Relaxed structures: Mg2Zn2S3Se

A uniaxial stress strained Mg2Zn2S3Se along [010]. Positive strain is tensile. Indices refer to the conventional cell of the ordered crystal (Pm). The atoms and the rest of the lattice relaxed, so that the only stress is the imposed one.

Mg2Zn2S3Se (Pm), relaxed in PBEsol+D3(BJ) (VASP):
{"group": "Pm", "cell": {"a": 6.361, "b": 3.906, "c": 6.782, "beta": 90.13}, "sites": [["Mg", "1a", 0.4979, 0, 0.6632], ["Mg", "1b", 0.9947, 0.5, 0.827], ["S", "1a", 0.1174, 0, 0.6574], ["S", "1a", 0.6309, 0, 0.3254], ["S", "1b", 0.6155, 0.5, 0.8419], ["Se", "1b", 0.1335, 0.5, 0.1763], ["Zn", "1a", 0.9942, 0, 0.3389], ["Zn", "1b", 0.5159, 0.5, 0.1699]]}

Mg2Zn2S3Se (Pm), relaxed in r2SCAN-L (VASP):
{"group": "Pm", "cell": {"a": 6.438, "b": 3.951, "c": 6.843, "beta": 90.11}, "sites": [["Mg", "1a", 0.4976, 0, 0.6648], ["Mg", "1b", 0.9951, 0.5, 0.8257], ["S", "1a", 0.119, 0, 0.6599], ["S", "1a", 0.6295, 0, 0.3281], ["S", "1b", 0.618, 0.5, 0.8389], ["Se", "1b", 0.1318, 0.5, 0.1741], ["Zn", "1a", 0.9938, 0, 0.3396], ["Zn", "1b", 0.5151, 0.5, 0.1689]]}

Mg2Zn2S3Se (Pm), -1.6% uniaxial strain along [010], relaxed in r2SCAN (our DFT code):
{"group": "Pm", "cell": {"a": 6.473, "b": 3.897, "c": 6.911, "beta": 90.1}, "sites": [["Mg", "1a", 0.4963, 0, 0.6639], ["Mg", "1b", 0.9936, 0.5, 0.8269], ["S", "1a", 0.1184, 0, 0.6554], ["S", "1a", 0.6318, 0, 0.3291], ["S", "1b", 0.6173, 0.5, 0.8435], ["Se", "1b", 0.1336, 0.5, 0.1726], ["Zn", "1a", 0.9944, 0, 0.3391], ["Zn", "1b", 0.5146, 0.5, 0.1695]]}

Mg2Zn2S3Se (Pm), -1.6% uniaxial strain along [010], relaxed in PBEsol (our DFT code):
{"group": "Pm", "cell": {"a": 6.442, "b": 3.88, "c": 6.892, "beta": 90.1}, "sites": [["Mg", "1a", 0.4967, 0, 0.6633], ["Mg", "1b", 0.9936, 0.5, 0.8273], ["S", "1a", 0.1176, 0, 0.6537], ["S", "1a", 0.6323, 0, 0.3279], ["S", "1b", 0.6162, 0.5, 0.8453], ["Se", "1b", 0.1345, 0.5, 0.1737], ["Zn", "1a", 0.9941, 0, 0.3387], ["Zn", "1b", 0.515, 0.5, 0.1701]]}

Mg2Zn2S3Se (Pm), -1.6% uniaxial strain along [010], relaxed in PBEsol+D3(BJ) (VASP):
{"group": "Pm", "cell": {"a": 6.384, "b": 3.843, "c": 6.828, "beta": 90.08}, "sites": [["Mg", "1a", 0.4969, 0, 0.6636], ["Mg", "1b", 0.9935, 0.5, 0.8269], ["S", "1a", 0.1183, 0, 0.6537], ["S", "1a", 0.6318, 0, 0.3289], ["S", "1b", 0.6164, 0.5, 0.8454], ["Se", "1b", 0.1344, 0.5, 0.1725], ["Zn", "1a", 0.9937, 0, 0.3384], ["Zn", "1b", 0.5151, 0.5, 0.1706]]}

Mg2Zn2S3Se (Pm), -1.6% uniaxial strain along [010], relaxed in r2SCAN-L (VASP):
{"group": "Pm", "cell": {"a": 6.461, "b": 3.888, "c": 6.884, "beta": 90.07}, "sites": [["Mg", "1a", 0.4972, 0, 0.6652], ["Mg", "1b", 0.9943, 0.5, 0.8253], ["S", "1a", 0.1205, 0, 0.6564], ["S", "1a", 0.6301, 0, 0.3312], ["S", "1b", 0.6193, 0.5, 0.8423], ["Se", "1b", 0.1324, 0.5, 0.1707], ["Zn", "1a", 0.9925, 0, 0.3394], ["Zn", "1b", 0.5138, 0.5, 0.1696]]}

Mg2Zn2S3Se (Pm), -0.8% uniaxial strain along [010], relaxed in r2SCAN (our DFT code):
{"group": "Pm", "cell": {"a": 6.462, "b": 3.929, "c": 6.889, "beta": 90.11}, "sites": [["Mg", "1a", 0.4968, 0, 0.6639], ["Mg", "1b", 0.9941, 0.5, 0.8268], ["S", "1a", 0.118, 0, 0.6569], ["S", "1a", 0.6314, 0, 0.3277], ["S", "1b", 0.6169, 0.5, 0.842], ["Se", "1b", 0.1332, 0.5, 0.1742], ["Zn", "1a", 0.9947, 0, 0.3392], ["Zn", "1b", 0.5149, 0.5, 0.1693]]}

Mg2Zn2S3Se (Pm), -0.8% uniaxial strain along [010], relaxed in PBEsol (our DFT code):
{"group": "Pm", "cell": {"a": 6.431, "b": 3.911, "c": 6.87, "beta": 90.12}, "sites": [["Mg", "1a", 0.4972, 0, 0.6632], ["Mg", "1b", 0.9942, 0.5, 0.8273], ["S", "1a", 0.1172, 0, 0.6553], ["S", "1a", 0.6319, 0, 0.3263], ["S", "1b", 0.6157, 0.5, 0.8438], ["Se", "1b", 0.134, 0.5, 0.1754], ["Zn", "1a", 0.9944, 0, 0.3388], ["Zn", "1b", 0.5153, 0.5, 0.1699]]}

Mg2Zn2S3Se (Pm), -0.8% uniaxial strain along [010], relaxed in PBEsol+D3(BJ) (VASP):
{"group": "Pm", "cell": {"a": 6.372, "b": 3.875, "c": 6.805, "beta": 90.11}, "sites": [["Mg", "1a", 0.4974, 0, 0.6634], ["Mg", "1b", 0.9941, 0.5, 0.8269], ["S", "1a", 0.1179, 0, 0.6555], ["S", "1a", 0.6314, 0, 0.3271], ["S", "1b", 0.6159, 0.5, 0.8437], ["Se", "1b", 0.134, 0.5, 0.1744], ["Zn", "1a", 0.9939, 0, 0.3386], ["Zn", "1b", 0.5155, 0.5, 0.1703]]}

Mg2Zn2S3Se (Pm), -0.8% uniaxial strain along [010], relaxed in r2SCAN-L (VASP):
{"group": "Pm", "cell": {"a": 6.449, "b": 3.92, "c": 6.864, "beta": 90.1}, "sites": [["Mg", "1a", 0.4973, 0, 0.6649], ["Mg", "1b", 0.9947, 0.5, 0.8256], ["S", "1a", 0.1197, 0, 0.6582], ["S", "1a", 0.6298, 0, 0.3296], ["S", "1b", 0.6186, 0.5, 0.8405], ["Se", "1b", 0.1321, 0.5, 0.1725], ["Zn", "1a", 0.9932, 0, 0.3396], ["Zn", "1b", 0.5146, 0.5, 0.1691]]}

Mg2Zn2S3Se (Pm), +0.8% uniaxial strain along [010], relaxed in r2SCAN (our DFT code):
{"group": "Pm", "cell": {"a": 6.44, "b": 3.992, "c": 6.844, "beta": 90.14}, "sites": [["Mg", "1a", 0.4978, 0, 0.6637], ["Mg", "1b", 0.9952, 0.5, 0.8267], ["S", "1a", 0.1172, 0, 0.6602], ["S", "1a", 0.6307, 0, 0.3246], ["S", "1b", 0.6162, 0.5, 0.8389], ["Se", "1b", 0.1324, 0.5, 0.1776], ["Zn", "1a", 0.9951, 0, 0.3395], ["Zn", "1b", 0.5154, 0.5, 0.1687]]}

Mg2Zn2S3Se (Pm), +0.8% uniaxial strain along [010], relaxed in PBEsol (our DFT code):
{"group": "Pm", "cell": {"a": 6.407, "b": 3.974, "c": 6.825, "beta": 90.16}, "sites": [["Mg", "1a", 0.4982, 0, 0.6629], ["Mg", "1b", 0.9954, 0.5, 0.8274], ["S", "1a", 0.1164, 0, 0.6588], ["S", "1a", 0.6311, 0, 0.3231], ["S", "1b", 0.615, 0.5, 0.8405], ["Se", "1b", 0.1332, 0.5, 0.1789], ["Zn", "1a", 0.9949, 0, 0.3393], ["Zn", "1b", 0.5159, 0.5, 0.1692]]}

Mg2Zn2S3Se (Pm), +0.8% uniaxial strain along [010], relaxed in PBEsol+D3(BJ) (VASP):
{"group": "Pm", "cell": {"a": 6.348, "b": 3.937, "c": 6.757, "beta": 90.16}, "sites": [["Mg", "1a", 0.4984, 0, 0.6629], ["Mg", "1b", 0.9953, 0.5, 0.8272], ["S", "1a", 0.1169, 0, 0.6594], ["S", "1a", 0.6305, 0, 0.3235], ["S", "1b", 0.6151, 0.5, 0.8399], ["Se", "1b", 0.1331, 0.5, 0.1784], ["Zn", "1a", 0.9944, 0, 0.3392], ["Zn", "1b", 0.5162, 0.5, 0.1694]]}

Mg2Zn2S3Se (Pm), +0.8% uniaxial strain along [010], relaxed in r2SCAN-L (VASP):
{"group": "Pm", "cell": {"a": 6.427, "b": 3.983, "c": 6.822, "beta": 90.13}, "sites": [["Mg", "1a", 0.4979, 0, 0.6645], ["Mg", "1b", 0.9956, 0.5, 0.826], ["S", "1a", 0.1185, 0, 0.6618], ["S", "1a", 0.6292, 0, 0.3264], ["S", "1b", 0.6176, 0.5, 0.8371], ["Se", "1b", 0.1315, 0.5, 0.176], ["Zn", "1a", 0.9941, 0, 0.34], ["Zn", "1b", 0.5157, 0.5, 0.1682]]}

Mg2Zn2S3Se (Pm), +1.6% uniaxial strain along [010], relaxed in r2SCAN (our DFT code):
{"group": "Pm", "cell": {"a": 6.428, "b": 4.024, "c": 6.821, "beta": 90.16}, "sites": [["Mg", "1a", 0.4983, 0, 0.6636], ["Mg", "1b", 0.9958, 0.5, 0.8267], ["S", "1a", 0.1168, 0, 0.6619], ["S", "1a", 0.6303, 0, 0.323], ["S", "1b", 0.6158, 0.5, 0.8373], ["Se", "1b", 0.132, 0.5, 0.1793], ["Zn", "1a", 0.9953, 0, 0.3398], ["Zn", "1b", 0.5156, 0.5, 0.1684]]}

Mg2Zn2S3Se (Pm), +1.6% uniaxial strain along [010], relaxed in PBEsol (our DFT code):
{"group": "Pm", "cell": {"a": 6.395, "b": 4.006, "c": 6.801, "beta": 90.18}, "sites": [["Mg", "1a", 0.4988, 0, 0.6627], ["Mg", "1b", 0.996, 0.5, 0.8274], ["S", "1a", 0.1159, 0, 0.6606], ["S", "1a", 0.6307, 0, 0.3214], ["S", "1b", 0.6146, 0.5, 0.8388], ["Se", "1b", 0.1327, 0.5, 0.1808], ["Zn", "1a", 0.9951, 0, 0.3396], ["Zn", "1b", 0.5161, 0.5, 0.1688]]}

Mg2Zn2S3Se (Pm), +1.6% uniaxial strain along [010], relaxed in PBEsol+D3(BJ) (VASP):
{"group": "Pm", "cell": {"a": 6.336, "b": 3.968, "c": 6.732, "beta": 90.19}, "sites": [["Mg", "1a", 0.4989, 0, 0.6626], ["Mg", "1b", 0.9959, 0.5, 0.8274], ["S", "1a", 0.1165, 0, 0.6615], ["S", "1a", 0.6301, 0, 0.3216], ["S", "1b", 0.6147, 0.5, 0.8379], ["Se", "1b", 0.1327, 0.5, 0.1805], ["Zn", "1a", 0.9947, 0, 0.3397], ["Zn", "1b", 0.5165, 0.5, 0.1689]]}

Mg2Zn2S3Se (Pm), +1.6% uniaxial strain along [010], relaxed in r2SCAN-L (VASP):
{"group": "Pm", "cell": {"a": 6.412, "b": 4.014, "c": 6.794, "beta": 90.16}, "sites": [["Mg", "1a", 0.498, 0, 0.6642], ["Mg", "1b", 0.9961, 0.5, 0.8263], ["S", "1a", 0.1178, 0, 0.6639], ["S", "1a", 0.6288, 0, 0.3247], ["S", "1b", 0.6171, 0.5, 0.8351], ["Se", "1b", 0.1314, 0.5, 0.1781], ["Zn", "1a", 0.9944, 0, 0.3402], ["Zn", "1b", 0.5165, 0.5, 0.1676]]}

Mg2Zn2S3Se (Pm), +1.6% uniaxial strain along [010], other dimensions held, relaxed in r2SCAN (our DFT code):
{"group": "Pm", "cell": {"a": 6.451, "b": 4.024, "c": 6.867, "beta": 90.13}, "sites": [["Mg", "1a", 0.4982, 0, 0.6638], ["Mg", "1b", 0.9958, 0.5, 0.8266], ["S", "1a", 0.1168, 0, 0.6607], ["S", "1a", 0.6304, 0, 0.324], ["S", "1b", 0.6159, 0.5, 0.8383], ["Se", "1b", 0.1319, 0.5, 0.1784], ["Zn", "1a", 0.9954, 0, 0.3397], ["Zn", "1b", 0.5155, 0.5, 0.1685]]}

Mg2Zn2S3Se (Pm), +1.6% uniaxial strain along [010], other dimensions held, relaxed in PBEsol (our DFT code):
{"group": "Pm", "cell": {"a": 6.419, "b": 4.006, "c": 6.848, "beta": 90.14}, "sites": [["Mg", "1a", 0.4987, 0, 0.6629], ["Mg", "1b", 0.9959, 0.5, 0.8273], ["S", "1a", 0.1159, 0, 0.6593], ["S", "1a", 0.6309, 0, 0.3224], ["S", "1b", 0.6147, 0.5, 0.8399], ["Se", "1b", 0.1327, 0.5, 0.1798], ["Zn", "1a", 0.9951, 0, 0.3395], ["Zn", "1b", 0.516, 0.5, 0.169]]}

Mg2Zn2S3Se (Pm), +1.6% uniaxial strain along [010], other dimensions held, relaxed in PBEsol+D3(BJ) (VASP):
{"group": "Pm", "cell": {"a": 6.361, "b": 3.968, "c": 6.782, "beta": 90.13}, "sites": [["Mg", "1a", 0.4989, 0, 0.6629], ["Mg", "1b", 0.9959, 0.5, 0.8273], ["S", "1a", 0.1164, 0, 0.66], ["S", "1a", 0.6302, 0, 0.3227], ["S", "1b", 0.6148, 0.5, 0.8393], ["Se", "1b", 0.1326, 0.5, 0.1792], ["Zn", "1a", 0.9947, 0, 0.3395], ["Zn", "1b", 0.5164, 0.5, 0.1691]]}

Mg2Zn2S3Se (Pm), +1.6% uniaxial strain along [010], other dimensions held, relaxed in r2SCAN-L (VASP):
{"group": "Pm", "cell": {"a": 6.438, "b": 4.014, "c": 6.844, "beta": 90.12}, "sites": [["Mg", "1a", 0.4983, 0, 0.6641], ["Mg", "1b", 0.9962, 0.5, 0.8264], ["S", "1a", 0.1181, 0, 0.6629], ["S", "1a", 0.6289, 0, 0.3254], ["S", "1b", 0.6174, 0.5, 0.8359], ["Se", "1b", 0.1311, 0.5, 0.1772], ["Zn", "1a", 0.9943, 0, 0.3409], ["Zn", "1b", 0.5157, 0.5, 0.1672]]}
